Relaxed structures: GaAl5

In GaAl5, every Al atom was replaced by Si, Zn or Ge. Each began in the structure of GaAl5, and the atoms and the lattice relaxed within its symmetry.

GaAl5 (P-6m2), relaxed in r2SCAN:
{"group": "P-6m2", "cell": {"a": 2.841, "c": 13.939}, "sites": [["Al", "1d", "1/3", "2/3", 0.5], ["Al", "2g", 0, 0, 0.3342], ["Al", "2h", "1/3", "2/3", 0.1682], ["Ga", "1a", 0, 0, 0]]}

GaAl5 (P-6m2), relaxed in r2SCAN+SOC:
{"group": "P-6m2", "cell": {"a": 2.84, "c": 13.939}, "sites": [["Al", "1d", "1/3", "2/3", 0.5], ["Al", "2g", 0, 0, 0.3342], ["Al", "2h", "1/3", "2/3", 0.1682], ["Ga", "1a", 0, 0, 0]]}

GaSi5 (P-6m2), unstable to distortion according to a learned potential, relaxed in PBEsol:
{"group": "P-6m2", "cell": {"a": 2.717, "c": 13.697}, "sites": [["Ga", "1a", 0, 0, 0], ["Si", "1d", "1/3", "2/3", 0.5], ["Si", "2g", 0, 0, 0.3387], ["Si", "2h", "1/3", "2/3", 0.1777]]}

GaSi5 (P-6m2), unstable to distortion according to a learned potential, relaxed in r2SCAN+SOC:
{"group": "P-6m2", "cell": {"a": 2.704, "c": 13.726}, "sites": [["Ga", "1a", 0, 0, 0], ["Si", "1d", "1/3", "2/3", 0.5], ["Si", "2g", 0, 0, 0.3397], ["Si", "2h", "1/3", "2/3", 0.1801]]}

GaZn5 (P-6m2), relaxed in r2SCAN:
{"group": "P-6m2", "cell": {"a": 2.669, "c": 14.553}, "sites": [["Ga", "1a", 0, 0, 0], ["Zn", "1d", "1/3", "2/3", 0.5], ["Zn", "2g", 0, 0, 0.3425], ["Zn", "2h", "1/3", "2/3", 0.182]]}

GaZn5 (P-6m2), relaxed in PBEsol:
{"group": "P-6m2", "cell": {"a": 2.679, "c": 14.216}, "sites": [["Ga", "1a", 0, 0, 0], ["Zn", "1d", "1/3", "2/3", 0.5], ["Zn", "2g", 0, 0, 0.3416], ["Zn", "2h", "1/3", "2/3", 0.1803]]}

GaZn5 (P-6m2), relaxed in r2SCAN+SOC:
{"group": "P-6m2", "cell": {"a": 2.669, "c": 14.552}, "sites": [["Ga", "1a", 0, 0, 0], ["Zn", "1d", "1/3", "2/3", 0.5], ["Zn", "2g", 0, 0, 0.3425], ["Zn", "2h", "1/3", "2/3", 0.182]]}

GaGe5 (P-6m2), relaxed in PBEsol:
{"group": "P-6m2", "cell": {"a": 2.937, "c": 14.65}, "sites": [["Ga", "1a", 0, 0, 0], ["Ge", "1d", "1/3", "2/3", 0.5], ["Ge", "2g", 0, 0, 0.3329], ["Ge", "2h", "1/3", "2/3", 0.1656]]}

GaGe5 (P-6m2), relaxed in r2SCAN+SOC:
{"group": "P-6m2", "cell": {"a": 2.951, "c": 14.787}, "sites": [["Ga", "1a", 0, 0, 0], ["Ge", "1d", "1/3", "2/3", 0.5], ["Ge", "2g", 0, 0, 0.333], ["Ge", "2h", "1/3", "2/3", 0.1653]]}

GaSi5 (P-6m2), held on the lattice of GaAl5, relaxed in r2SCAN:
{"group": "P-6m2", "cell": {"a": 2.841, "c": 13.94}, "sites": [["Ga", "1a", 0, 0, 0], ["Si", "1d", "1/3", "2/3", 0.5], ["Si", "2g", 0, 0, 0.3413], ["Si", "2h", "1/3", "2/3", 0.1856]]}

GaSi5 (P-6m2), held on the lattice of GaAl5, relaxed in PBEsol:
{"group": "P-6m2", "cell": {"a": 2.852, "c": 14.055}, "sites": [["Ga", "1a", 0, 0, 0], ["Si", "1d", "1/3", "2/3", 0.5], ["Si", "2g", 0, 0, 0.3404], ["Si", "2h", "1/3", "2/3", 0.1842]]}

GaSi5 (P-6m2), held on the lattice of GaAl5, relaxed in r2SCAN+SOC:
{"group": "P-6m2", "cell": {"a": 2.841, "c": 13.939}, "sites": [["Ga", "1a", 0, 0, 0], ["Si", "1d", "1/3", "2/3", 0.5], ["Si", "2g", 0, 0, 0.3413], ["Si", "2h", "1/3", "2/3", 0.1855]]}
